Trigonal W2VTe4Se2 from first principles

W2VTe4Se2 was built from W2MnS4Se2 (P3m1) by replacing S by Te, then replacing Mn by V.

We optimised the atoms and lattice with plane-wave r2SCAN+rVV10 in our DFT code, keeping the symmetry. For comparison we relaxed it with rVV10 (our DFT code).

Computing times, on virtual CPUs of a shared AMD EPYC server
Method | k-points | One run
r2SCAN+rVV10 (our DFT code) | 10×10×2 | 2 min on 2 CPUs
r2SCAN+rVV10 (VASP) | 10×10×2 | not given
rVV10 (our DFT code) | 10×10×2 | 2.1 min on 1 CPU
MS-PBEl (VASP) | 10×10×2 | not given
HSE06 (our DFT code) | 10×10×2 | 84 s on 16 CPUs
PBEsol+DMFT (w2dynamics) | 12×12×2 | not given
One run is the wall time to compute the 9-atom cell from scratch, at fixed geometry with those k-points, plus any analysis of its bands, orbitals and charges, which differs between methods. DMFT's k-points and times are for primitive cells, which can have fewer atoms, and one run covers its bands and all the iterations of its loop.

Bulk W2VTe4Se2 was computed with parallel spins. At its relaxed geometry under rVV10, the lower of two antiparallel starts ends within 15 meV per magnetic atom, so the true order is left open.

data_W2VTe4Se2
_symmetry_space_group_name_H-M 'P3m1'
_symmetry_Int_Tables_number 156
_cell_length_a 3.479
_cell_length_b 3.479
_cell_length_c 21.2
_cell_angle_alpha 90
_cell_angle_beta 90
_cell_angle_gamma 120
loop_
_atom_site_label
_atom_site_fract_x
_atom_site_fract_y
_atom_site_fract_z
Te1 0 0 0.5957
Te2 0 0 0.7678
Te3 0.3333 0.6667 0.2581
Te4 0.3333 0.6667 0.4302
V1 0 0 0.9973
Se1 0.3333 0.6667 0.0702
Se2 0.3333 0.6667 0.9243
W1 0 0 0.3442
W2 0.3333 0.6667 0.6817

V has 6 Se at 2.53 to 2.54 Å.

Property | Method and value
Formation energy (eV/atom) | r2SCAN+rVV10 gives −0.314, rVV10 gives −0.169
Spin moment per atom (μB) | r2SCAN+rVV10 gives 0.12, rVV10 gives 0.11
Volume per atom (Å³) | r2SCAN+rVV10 gives 24.70, rVV10 gives 25.40

It has no band gap in r2SCAN+rVV10. It has none in HSE06 either. OFR2 in the program VASP has no result, as it failed a test of convergence. Dynamical mean-field theory (PBEsol+DMFT in w2dynamics; U = 4.9 eV and J = 0.64 eV on V d; a static U of 3 eV on Se p and 2 eV on Te p) describes the paramagnet at 600 K. Such results depend on U and J, and some true Mott insulators stay metals. The paramagnet is a metal whose quasiparticles are damped, so its mass enhancement is rough. It has a mass enhancement of 1.6 and unscreened d moments of up to 0.7 μB.